In2TeSe (C2/m)

The starting structure is that of InSe (C2/m), with 1/2 of the Se replaced by Te in one ordered arrangement.

r2SCAN+D3(BJ): meta-GGA DFT (VASP), gave the structure
HSE06@PBE: hybrid DFT (GPAW), at the r2SCAN+D3(BJ) geometry
rev-vdW-DF2: plane-wave DFT (Quantum ESPRESSO), relaxed for itself

Computing times, on virtual CPUs of a shared AMD EPYC server
Method | k-points | One run
r2SCAN+D3(BJ) (VASP) | 6×6×2 | not given
rev-vdW-DF2 (Quantum ESPRESSO) | 6×6×2 | 5.2 min on 16 CPUs
revTPSS (VASP) | 6×6×2 | not given
HSE06@PBE (GPAW) | 4×4×1 | not given
One run is the wall time to compute the 16-atom cell from scratch, at fixed geometry with those k-points, plus any analysis of its bands, orbitals and charges, which differs between methods.

Spin-orbit coupling is left out of the properties listed below, though the crystal holds Te.

Property | Method and value
Band gap (eV) | r2SCAN+D3(BJ) gives 0.89, HSE06@PBE gives 1.09, rev-vdW-DF2 gives 0.41
Formation energy (eV/atom) | r2SCAN+D3(BJ) gives −0.518, rev-vdW-DF2 gives −0.372
Volume per atom (Å³) | r2SCAN+D3(BJ) gives 29.89, rev-vdW-DF2 gives 29.57
Harmonic-mean electron mass (m_e) | r2SCAN+D3(BJ) gives 0.187, rev-vdW-DF2 gives 0.133

In r2SCAN+D3(BJ) the gap is indirect; the valence edge is mainly Se p and Te p. The machine-learned potential PET-OMAD-S+D3(BJ) has no result, as it relaxes the crystal to another structure.

The crystal is monoclinic (C2/m). Its primitive cell in POSCAR format:
In2TeSe
1.0
0 -4.2585 0
-8.9415 2.1292 0.1668
2.0656 0 -12.5979
Se In Te
4 8 4
Direct
0.287 0.5739 0.6252
0.5402 0.0803 0.8803
0.4598 0.9197 0.1197
0.713 0.4261 0.3748
0.563 0.126 0.6753
0.9465 0.8929 0.8367
0.8135 0.627 0.9222
0.1865 0.373 0.0778
0.0535 0.1071 0.1633
0.437 0.874 0.3247
0.3063 0.6126 0.4209
0.6937 0.3874 0.5791
0.2071 0.4143 0.8606
0.7929 0.5857 0.1394
0.0437 0.0874 0.3837
0.9563 0.9126 0.6163